Relaxed structures: KFeSe2

Biaxial strain was applied to KFeSe2 in the (001) plane. Positive strain is tensile. Indices refer to the conventional cell of the ordered crystal (C2/c). The atoms and the rest of the lattice relaxed, so that the only stress is the imposed one.

KFeSe2 (C2/c), -1.5% biaxial strain in the (001) plane, spin-polarized, relaxed in r2SCAN (VASP):
{"group": "C2/c", "cell": {"a": 7.237, "b": 11.59, "c": 5.68, "beta": 113.43}, "sites": [["Fe", "4e", 0, 0.0041, 0.75], ["K", "4e", 0, 0.3618, 0.25], ["Se", "8f", 0.2017, 0.1138, 0.109]]}

KFeSe2 (C2/c), -0.75% biaxial strain in the (001) plane, spin-polarized, relaxed in r2SCAN (VASP):
{"group": "C2/c", "cell": {"a": 7.293, "b": 11.678, "c": 5.667, "beta": 113.51}, "sites": [["Fe", "4e", 0, 0.0038, 0.75], ["K", "4e", 0, 0.3618, 0.25], ["Se", "8f", 0.2006, 0.1133, 0.1091]]}

KFeSe2 (C2/c), +0.75% biaxial strain in the (001) plane, spin-polarized, relaxed in r2SCAN (VASP):
{"group": "C2/c", "cell": {"a": 7.403, "b": 11.855, "c": 5.649, "beta": 113.74}, "sites": [["Fe", "4e", 0, 0.0031, 0.25], ["K", "4e", 0, 0.3614, 0.75], ["Se", "8f", 0.1984, 0.1121, 0.6096]]}

KFeSe2 (C2/c), +1.5% biaxial strain in the (001) plane, spin-polarized, relaxed in r2SCAN (VASP):
{"group": "C2/c", "cell": {"a": 7.458, "b": 11.943, "c": 5.641, "beta": 113.86}, "sites": [["Fe", "4e", 0, 0.0028, 0.75], ["K", "4e", 0, 0.3612, 0.25], ["Se", "8f", 0.1974, 0.1114, 0.1099]]}

KFeSe2 (C2/c), +1.5% biaxial strain in the (001) plane, other dimensions held, spin-polarized, relaxed in r2SCAN (VASP):
{"group": "C2/c", "cell": {"a": 7.458, "b": 11.943, "c": 5.671, "beta": 113.87}, "sites": [["Fe", "4e", 0, 0.0029, 0.25], ["K", "4e", 0, 0.3613, 0.75], ["Se", "8f", 0.1973, 0.1111, 0.6095]]}
